Monoclinic LiFeBiNbO6 from first principles

LiFeBiNbO6 was derived from LiBi2NbO6 (Pm; itself made from PbTiO3 by substitution) by replacing 50% of the Bi by Sc in an ordered pattern, then replacing Sc by Fe.

We optimised the atoms and lattice with plane-wave PBEsol in VASP, keeping the symmetry. For comparison we relaxed it with the machine-learned potential CHGNet 0.3.0.

Computing times, on virtual CPUs of a shared server
Method | k-points | One run
PBEsol (VASP) | 7×8×4 | 4.9 min on 4 CPUs
CHGNet 0.3.0 | n/a | under 1 s on 1 CPU
One run is the wall time to compute the 10-atom cell from scratch, at fixed geometry with those k-points, plus any analysis of its bands, orbitals and charges, which differs between methods.

Spin-orbit coupling is left out of the properties listed below, though the crystal holds Bi. The spins were started parallel, and another order may lie lower.

The crystal is monoclinic (Pm). Its primitive cell in extended XYZ format, in Å:
10
Lattice="-0.2009 4.7704 0 0 0 3.7416 7.6344 0.7102 0" pbc="T T T"
Li 3.755 1.996 0
O 7.516 2.802 1.871
O 1.811 2.181 0
O 1.312 4.661 1.871
O 3.738 2.802 1.871
O 5.65 2.744 0
O 5.651 5.125 1.871
Nb 5.579 3.344 1.871
Fe 1.796 2.906 1.871
Bi 0.283 0.658 0

Li has 4 O at 1.95 to 2.04 Å; Nb has 5 O at 1.78 to 2.01 Å; Fe has 5 O at 1.82 to 2.08 Å.

Property | PBEsol | CHGNet 0.3.0
Band gap (eV) | 0.48 | n/a
Formation energy (eV/atom) | −1.908 | n/a
Spin moment per atom (μB) | 0.50 | n/a
Volume per atom (Å³) | 13.68 | 14.42
Bulk modulus (GPa) | n/a | 46

In PBEsol the valence edge is mainly O p and Fe d; the conduction edge is mainly Fe d. In Quantum ESPRESSO, PBEsol gives a band gap of 0.66 eV. mBJ in the program VASP has no result, as it failed a test of convergence.

At 0 K, CHGNet 0.3.0 finds no imaginary vibration in a supercell of 40 atoms.